Relaxed structures: CsMg4Bi3

In CsMg4Bi3, every Mg atom was replaced by Zn, Cd, Sn or Hg. Each began in the structure of CsMg4Bi3, and the atoms and the lattice relaxed within its symmetry.

CsMg4Bi3 (P4/mmm), relaxed in PBEsol (GPAW):
{"group": "P4/mmm", "cell": {"a": 4.787, "c": 11.44}, "sites": [["Bi", "1b", 0, 0, 0.5], ["Bi", "2h", 0.5, 0.5, 0.1934], ["Cs", "1a", 0, 0, 0], ["Mg", "4i", 0, 0.5, 0.3366]]}

CsMg4Bi3 (P4/mmm), relaxed in LAK (VASP):
{"group": "P4/mmm", "cell": {"a": 4.862, "c": 11.917}, "sites": [["Bi", "1b", 0, 0, 0.5], ["Bi", "2h", 0.5, 0.5, 0.1988], ["Cs", "1a", 0, 0, 0], ["Mg", "4i", 0, 0.5, 0.3395]]}

CsZn4Bi3 (P4/mmm), unstable to distortion according to a learned potential, relaxed in PBEsol (GPAW):
{"group": "P4/mmm", "cell": {"a": 4.519, "c": 11.249}, "sites": [["Bi", "1b", 0, 0, 0.5], ["Bi", "2h", 0.5, 0.5, 0.2032], ["Cs", "1a", 0, 0, 0], ["Zn", "4i", 0, 0.5, 0.3433]]}

CsCd4Bi3 (P4/mmm), unstable to distortion according to a learned potential, relaxed in PBEsol (GPAW):
{"group": "P4/mmm", "cell": {"a": 4.859, "c": 10.956}, "sites": [["Bi", "1b", 0, 0, 0.5], ["Bi", "2h", 0.5, 0.5, 0.1786], ["Cd", "4i", 0, 0.5, 0.3321], ["Cs", "1a", 0, 0, 0]]}

CsSn4Bi3 (P4/mmm), unstable to distortion according to a learned potential, relaxed in PBEsol (GPAW):
{"group": "P4/mmm", "cell": {"a": 5.758, "c": 8.736}, "sites": [["Bi", "1b", 0, 0, 0.5], ["Bi", "2h", 0.5, 0.5, 0.1816], ["Cs", "1a", 0, 0, 0], ["Sn", "4i", 0, 0.5, 0.3302]]}

CsHg4Bi3 (P4/mmm), relaxed in PBEsol (GPAW):
{"group": "P4/mmm", "cell": {"a": 5.592, "c": 8.312}, "sites": [["Bi", "1b", 0, 0, 0.5], ["Bi", "2h", 0.5, 0.5, 0.1836], ["Cs", "1a", 0, 0, 0], ["Hg", "4i", 0, 0.5, 0.3202]]}

CsHg4Bi3 (P4/mmm), relaxed in LAK (VASP):
{"group": "P4/mmm", "cell": {"a": 5.961, "c": 8.638}, "sites": [["Bi", "1b", 0, 0, 0.5], ["Bi", "2h", 0.5, 0.5, 0.1792], ["Cs", "1a", 0, 0, 0], ["Hg", "4i", 0, 0.5, 0.3108]]}
